Relaxed structures: Cd3Hg4STe6

In Cd3Hg4STe6, every Cd atom was replaced by Mg, Zn or Pb. Each began in the structure of Cd3Hg4STe6, and the atoms and the lattice relaxed within its symmetry.

Cd3Hg4STe6 (R3m), relaxed in PBEsol (VASP):
{"group": "R3m", "cell": {"a": 4.542, "c": 77.704}, "sites": [["Cd", "3a", 0, 0, 0.2844], ["Cd", "3a", 0, 0, 0.7154], ["Cd", "3a", 0, 0, 0.8535], ["Hg", "3a", 0, 0, 0], ["Hg", "3a", 0, 0, 0.1465], ["Hg", "3a", 0, 0, 0.431], ["Hg", "3a", 0, 0, 0.5691], ["S", "3a", 0, 0, 0.1795], ["Te", "3a", 0, 0, 0.0362], ["Te", "3a", 0, 0, 0.3206], ["Te", "3a", 0, 0, 0.4671], ["Te", "3a", 0, 0, 0.6053], ["Te", "3a", 0, 0, 0.7516], ["Te", "3a", 0, 0, 0.8898]]}

Mg3Hg4STe6 (R3m), relaxed in PBEsol (VASP):
{"group": "R3m", "cell": {"a": 4.523, "c": 77.059}, "sites": [["Hg", "3a", 0, 0, 0.0001], ["Hg", "3a", 0, 0, 0.4311], ["Hg", "3a", 0, 0, 0.569], ["Hg", "3a", 0, 0, 0.8527], ["Mg", "3a", 0, 0, 0.147], ["Mg", "3a", 0, 0, 0.285], ["Mg", "3a", 0, 0, 0.7161], ["S", "3a", 0, 0, 0.8193], ["Te", "3a", 0, 0, 0.1107], ["Te", "3a", 0, 0, 0.2487], ["Te", "3a", 0, 0, 0.3945], ["Te", "3a", 0, 0, 0.5325], ["Te", "3a", 0, 0, 0.6797], ["Te", "3a", 0, 0, 0.9635]]}

Zn3Hg4STe6 (R3m), unstable to distortion according to a learned potential, relaxed in PBEsol (VASP):
{"group": "R3m", "cell": {"a": 4.407, "c": 75.978}, "sites": [["Hg", "3a", 0, 0, 0.0001], ["Hg", "3a", 0, 0, 0.1481], ["Hg", "3a", 0, 0, 0.43], ["Hg", "3a", 0, 0, 0.5703], ["S", "3a", 0, 0, 0.1814], ["Te", "3a", 0, 0, 0.0369], ["Te", "3a", 0, 0, 0.3188], ["Te", "3a", 0, 0, 0.4665], ["Te", "3a", 0, 0, 0.607], ["Te", "3a", 0, 0, 0.7487], ["Te", "3a", 0, 0, 0.8891], ["Zn", "3a", 0, 0, 0.2842], ["Zn", "3a", 0, 0, 0.7141], ["Zn", "3a", 0, 0, 0.8546]]}

Pb3Hg4STe6 (R3m), unstable to distortion according to a learned potential, relaxed in PBEsol (VASP):
{"group": "R3m", "cell": {"a": 4.643, "c": 84.941}, "sites": [["Hg", "3a", 0, 0, 0.4339], ["Hg", "3a", 0, 0, 0.565], ["Hg", "3a", 0, 0, 0.8545], ["Hg", "3a", 0, 0, 0.9996], ["Pb", "3a", 0, 0, 0.1484], ["Pb", "3a", 0, 0, 0.2816], ["Pb", "3a", 0, 0, 0.7159], ["S", "3a", 0, 0, 0.8237], ["Te", "3a", 0, 0, 0.1107], ["Te", "3a", 0, 0, 0.2425], ["Te", "3a", 0, 0, 0.4], ["Te", "3a", 0, 0, 0.5314], ["Te", "3a", 0, 0, 0.6767], ["Te", "3a", 0, 0, 0.9658]]}

Pb3Hg4STe6 (R3m), held on the lattice of Cd3Hg4STe6, relaxed in r2SCAN (VASP):
{"group": "R3m", "cell": {"a": 4.583, "c": 78.423}, "sites": [["Hg", "3a", 0, 0, 0.1509], ["Hg", "3a", 0, 0, 0.4379], ["Hg", "3a", 0, 0, 0.5597], ["Hg", "3a", 0, 0, 0.9988], ["Pb", "3a", 0, 0, 0.281], ["Pb", "3a", 0, 0, 0.7199], ["Pb", "3a", 0, 0, 0.8455], ["S", "3a", 0, 0, 0.1848], ["Te", "3a", 0, 0, 0.0348], ["Te", "3a", 0, 0, 0.322], ["Te", "3a", 0, 0, 0.4738], ["Te", "3a", 0, 0, 0.596], ["Te", "3a", 0, 0, 0.7609], ["Te", "3a", 0, 0, 0.884]]}

Pb3Hg4STe6 (R3m), held on the lattice of Cd3Hg4STe6, relaxed in PBEsol (VASP):
{"group": "R3m", "cell": {"a": 4.542, "c": 77.705}, "sites": [["Hg", "3a", 0, 0, 0.0012], ["Hg", "3a", 0, 0, 0.4405], ["Hg", "3a", 0, 0, 0.5619], ["Hg", "3a", 0, 0, 0.8485], ["Pb", "3a", 0, 0, 0.1553], ["Pb", "3a", 0, 0, 0.2799], ["Pb", "3a", 0, 0, 0.7191], ["S", "3a", 0, 0, 0.8142], ["Te", "3a", 0, 0, 0.1165], ["Te", "3a", 0, 0, 0.2391], ["Te", "3a", 0, 0, 0.4043], ["Te", "3a", 0, 0, 0.5261], ["Te", "3a", 0, 0, 0.6782], ["Te", "3a", 0, 0, 0.9652]]}
